Computed properties of In4AsP3 (Pm-3m)

In4AsP3 was modelled from InP (Fm-3m) by replacing 25% of the P by As in an ordered pattern.

r2SCAN: meta-GGA DFT (our DFT code), gave the structure
HSE06: hybrid DFT (our DFT code), relaxed for itself
PBEsol: plane-wave DFT (our DFT code), relaxed for itself
PET-OMAD-S: machine-learned potential, relaxed for itself

Computing times, on virtual CPUs of a shared AMD EPYC server
Method | k-points | One run
r2SCAN (our DFT code) | 6×6×6 | 25 s on 1 CPU
r2SCAN (VASP) | 6×6×6 | not given
PBEsol (our DFT code) | 6×6×6 | 16 s on 1 CPU
r2SCAN+D4 (our DFT code) | 6×6×6 | 33 s on 1 CPU
HSE06 (our DFT code) | 5×5×5 | 36 s on 2 CPUs
PET-OMAD-S | n/a | under 1 s on 1 CPU
One run is the wall time to compute the 8-atom cell from scratch, at fixed geometry with those k-points, plus any analysis of its bands, orbitals and charges, which differs between methods.

The formation energy's elemental references include orthorhombic P. HSE06 tends to make a metal's bands too wide and its moments too large, so a GGA is often nearer to measurement. The density of states is a broadened average over interpolated bands, and can be 20% or more from the value at the Fermi level itself.

Cubic, Pm-3m (No. 221), with a = 5.545 Å
As 1b (1/2, 1/2, 1/2)
P 3d (0, 0, 1/2)
In 1a (0, 0, 0), 3c (0, 1/2, 1/2)

Property | r2SCAN | HSE06 | PBEsol | PET-OMAD-S
Formation energy (eV/atom) | −0.108 | −0.015 | −0.031 | −0.019
Volume per atom (Å³) | 21.32 | 21.18 | 20.91 | 20.92
Bulk modulus (GPa) | n/a | 83 | 80 | 77
Density of states within 0.4 eV of E_F (states/eV per atom) | 0.49 | 0.37 | 0.49 | n/a

It has no band gap in r2SCAN. It has none in HSE06 either.

At 0 K, r2SCAN finds no imaginary vibration at the zone centre. Its r2SCAN energy of mixing from InP and InAs in the Fm-3m structure is +9 meV/atom.